Relaxed structures: InBiSe2

Films of InBiSe2 with (11-20) faces were cut to different thicknesses. Each has the bulk's composition, and bare surfaces. Indices refer to the conventional cell of the ordered crystal (R3m). The in-plane lattice was held at the bulk's, and all atoms relaxed.

InBiSe2 (R3m), relaxed in PBEsol (GPAW):
{"group": "R3m", "cell": {"a": 4.136, "c": 22.756}, "sites": [["Bi", "3a", 0, 0, 0], ["In", "3a", 0, 0, 0.1718], ["Se", "3a", 0, 0, 0.4071], ["Se", "3a", 0, 0, 0.588]]}

The (11-20) surface of InBiSe2 (R3m), 4.2 Å film, relaxed in HSE06 (VASP):
8
Lattice="8.312 0.0682 0 -2.1632 6.9172 0 0 0 15.0971" pbc="T T F"
In 3.214 2.158 6.361
Se 6.424 0.809 6.726
Bi 7.222 3.462 6.662
Se -0.051 6.422 6.869
Se 1.03 2.963 8.228
Se 5.342 4.267 8.371
Bi 6.141 6.921 8.435
In 2.133 5.616 8.736

The (11-20) surface of InBiSe2 (R3m), 4.2 Å film, relaxed in PBEsol (GPAW):
8
Lattice="7.9525 -0.0153 0 -2.1385 6.8382 0 0 0 15.0971" pbc="T T F"
In 3.22 2.121 6.412
Bi 6.839 3.395 6.647
Se 5.97 0.697 6.736
Se -0.074 6.284 6.883
Se 0.995 2.865 8.215
Se 4.901 4.116 8.362
Bi 5.77 6.814 8.45
In 2.151 5.54 8.686

The (11-20) surface of InBiSe2 (R3m), 4.2 Å film, relaxed in r2SCAN (VASP):
8
Lattice="8.3226 0.0678 0 -2.1665 6.9275 0 0 0 15.0971" pbc="T T F"
In 3.214 2.162 6.36
Se 6.418 0.804 6.731
Bi 7.23 3.465 6.651
Se -0.033 6.437 6.875
Se 1.05 2.973 8.222
Se 5.335 4.268 8.366
Bi 6.147 6.929 8.446
In 2.131 5.626 8.737

The (11-20) surface of InBiSe2 (R3m), 6.3 Å film, relaxed in HSE06 (VASP):
12
Lattice="8.312 0.0682 0 -2.1632 6.9172 0 0 0 17.1941" pbc="T T F"
In 3.427 2.099 6.324
Se 6.167 0.882 6.535
Se 0.015 6.541 6.637
Bi 7.124 3.296 6.673
Bi 0.316 0.004 8.597
Se 0.787 2.885 8.597
Se 5.361 4.16 8.597
In 2.186 5.8 8.597
Bi 7.124 3.296 10.521
Se 0.015 6.541 10.557
Se 6.167 0.882 10.659
In 3.427 2.099 10.87

The (11-20) surface of InBiSe2 (R3m), 6.3 Å film, relaxed in PBEsol (GPAW):
12
Lattice="7.9525 -0.0153 0 -2.1385 6.8382 0 0 0 17.1941" pbc="T T F"
In 3.26 2.037 6.522
Se 5.874 0.775 6.58
Bi 6.837 3.268 6.682
Se -0.039 6.37 6.658
Bi 0.142 0.005 8.597
Se 0.887 2.85 8.597
Se 4.943 4.019 8.597
In 2.077 5.733 8.597
Bi 6.837 3.268 10.512
Se -0.039 6.37 10.536
Se 5.874 0.775 10.614
In 3.26 2.037 10.672

The (11-20) surface of InBiSe2 (R3m), 6.3 Å film, relaxed in r2SCAN (VASP):
12
Lattice="8.3226 0.0678 0 -2.1665 6.9275 0 0 0 17.1941" pbc="T T F"
In 3.441 2.106 6.364
Se 6.165 0.869 6.549
Se 0.037 6.557 6.635
Bi 7.126 3.298 6.659
Se 0.796 2.904 8.597
Se 5.346 4.174 8.597
In 2.171 5.797 8.597
Bi -1.854 6.929 8.597
Bi 7.126 3.298 10.535
Se 6.165 0.869 10.645
Se 0.037 6.557 10.56
In 3.441 2.106 10.831

The (11-20) surface of InBiSe2 (R3m), 8.4 Å film, relaxed in HSE06 (VASP):
16
Lattice="8.312 0.0682 0 -2.1632 6.9172 0 0 0 19.2912" pbc="T T F"
In 3.357 2.063 6.362
Se 6.323 0.818 6.687
Bi 7.185 3.416 6.658
Se 0.029 6.402 6.728
Se 0.958 2.923 8.339
Se 5.375 4.245 8.423
Bi -2.114 6.907 8.418
In 2.029 5.775 8.663
In 3.11 2.317 10.628
Se 6.457 0.787 10.868
Bi -1.032 3.448 10.873
Se -0.123 6.382 10.952
Se 1.111 2.943 12.563
Se 5.241 4.277 12.604
Bi 6.104 6.875 12.633
In 2.275 5.522 12.929

The (11-20) surface of InBiSe2 (R3m), 8.4 Å film, relaxed in PBEsol (GPAW):
16
Lattice="7.9525 -0.0153 0 -2.1385 6.8382 0 0 0 19.2912" pbc="T T F"
In 3.249 2.056 6.435
Se 5.897 0.688 6.738
Bi 6.854 3.341 6.715
Se -0.034 6.263 6.703
Se 0.981 2.851 8.437
Bi 0.036 0.003 8.473
Se 4.963 4.066 8.476
In 2.013 5.741 8.612
In 3.082 2.322 10.679
Se 6.033 0.647 10.815
Bi -1.034 3.422 10.819
Se -0.088 6.27 10.854
Se 1.035 2.844 12.589
Se 4.828 4.107 12.554
Bi 5.785 6.76 12.576
In 2.179 5.475 12.856

The (11-20) surface of InBiSe2 (R3m), 8.4 Å film, relaxed in r2SCAN (VASP):
16
Lattice="8.3226 0.0678 0 -2.1665 6.9275 0 0 0 19.2912" pbc="T T F"
In 3.374 2.069 6.388
Bi 7.19 3.418 6.65
Se 6.303 0.817 6.702
Se 0.058 6.42 6.744
Se 0.973 2.93 8.345
Se 5.376 4.248 8.432
Bi -2.121 6.921 8.434
In 2.016 5.771 8.685
In 3.099 2.308 10.606
Se 6.46 0.785 10.859
Bi -1.038 3.458 10.858
Se -0.11 6.393 10.947
Se 1.142 2.956 12.548
Se 5.219 4.281 12.589
Bi 6.107 6.882 12.641
In 2.291 5.533 12.903
